Relaxed structures: Ba2Cu3O5

In Ba2Cu3O5, every Cu atom was replaced by Fe, Ni or Pd. Each began in the structure of Ba2Cu3O5, and the atoms and the lattice relaxed within its symmetry.

Ba2Cu3O5 (Cmmm), relaxed in PBEsol (VASP):
{"group": "Cmmm", "cell": {"a": 3.963, "b": 19.386, "c": 3.809}, "sites": [["Ba", "4i", 0, 0.1026, 0], ["Cu", "2c", 0, 0.5, 0.5], ["Cu", "4j", 0, 0.3017, 0.5], ["O", "2d", 0, 0, 0.5], ["O", "4j", 0, 0.2052, 0.5], ["O", "4j", 0, 0.3992, 0.5]]}

Ba2Cu3O5 (Cmmm), relaxed in vdW-DF3-opt2 (Quantum ESPRESSO):
{"group": "Cmmm", "cell": {"a": 4.009, "b": 19.527, "c": 3.837}, "sites": [["Ba", "4i", 0, 0.1027, 0], ["Cu", "2c", 0, 0.5, 0.5], ["Cu", "4j", 0, 0.3016, 0.5], ["O", "2d", 0, 0, 0.5], ["O", "4j", 0, 0.2054, 0.5], ["O", "4j", 0, 0.399, 0.5]]}

Ba2Pd3O5 (Cmmm), unstable to distortion according to a learned potential, relaxed in vdW-DF3-opt2 (Quantum ESPRESSO):
{"group": "Cmmm", "cell": {"a": 4.097, "b": 20.866, "c": 3.759}, "sites": [["Ba", "4i", 0, 0.1004, 0], ["O", "2d", 0, 0, 0.5], ["O", "4j", 0, 0.2064, 0.5], ["O", "4j", 0, 0.4017, 0.5], ["Pd", "2c", 0, 0.5, 0.5], ["Pd", "4j", 0, 0.3041, 0.5]]}

Ba2Fe3O5 (Cmmm), held on the lattice of Ba2Cu3O5, spin-polarized, relaxed in PBEsol (VASP):
{"group": "Cmmm", "cell": {"a": 3.963, "b": 19.388, "c": 3.809}, "sites": [["Ba", "4i", 0, 0.102, 0], ["Fe", "2c", 0, 0.5, 0.5], ["Fe", "4j", 0, 0.3007, 0.5], ["O", "2d", 0, 0, 0.5], ["O", "4j", 0, 0.2031, 0.5], ["O", "4j", 0, 0.398, 0.5]]}
